Mo4VCo5 (P4/mmm)

This crystal was built from Nb4VRh5 (P4/mmm) by replacing Rh by Co, then replacing Nb by Mo.

VASP relaxed the cell in PBEsol, with PBE PAW potentials (V_sv, Co, Mo_sv), a 500 eV cutoff, Gaussian smearing of 0.1 eV. A copy was also relaxed with the machine-learned potential MACE-MPA-0.

Computing times, on virtual CPUs of a shared Intel Xeon server
Method | k-points | One run
PBEsol (VASP) | 13×13×2 | 1.9 min on 4 CPUs
MACE-MPA-0 | n/a | under 1 s on 1 CPU
One run is the wall time to compute the 10-atom cell from scratch, at fixed geometry with those k-points, plus any analysis of its bands, orbitals and charges, which differs between methods.

The properties listed below are for a state with no moment on Co. The density of states is a broadened average over interpolated bands, and can be 20% or more from the value at the Fermi level itself.

The crystal is tetragonal, P4/mmm (No. 123), with a = 2.607 Å, c = 18.037 Å. Its sites are V 1a (0, 0, 0); Mo 2g (0, 0, 0.1955), 2g (0, 0, 0.3985); Co 1d (1/2, 1/2, 1/2), 2h (1/2, 1/2, 0.0942), 2h (1/2, 1/2, 0.2972).

Property | Method and value
Formation energy (eV/atom) | PBEsol gives −0.033, MACE-MPA-0 gives 0.023
Volume per atom (Å³) | PBEsol gives 12.26, MACE-MPA-0 gives 12.77
Bulk modulus (GPa) | MACE-MPA-0 gives 231
Density of states at E_F (states/eV per atom) | PBEsol gives 0.84

It has no band gap in PBEsol, and the states at the Fermi level are mainly Co d and Mo d.

At 0 K, MACE-MPA-0 finds no imaginary vibration at the zone centre.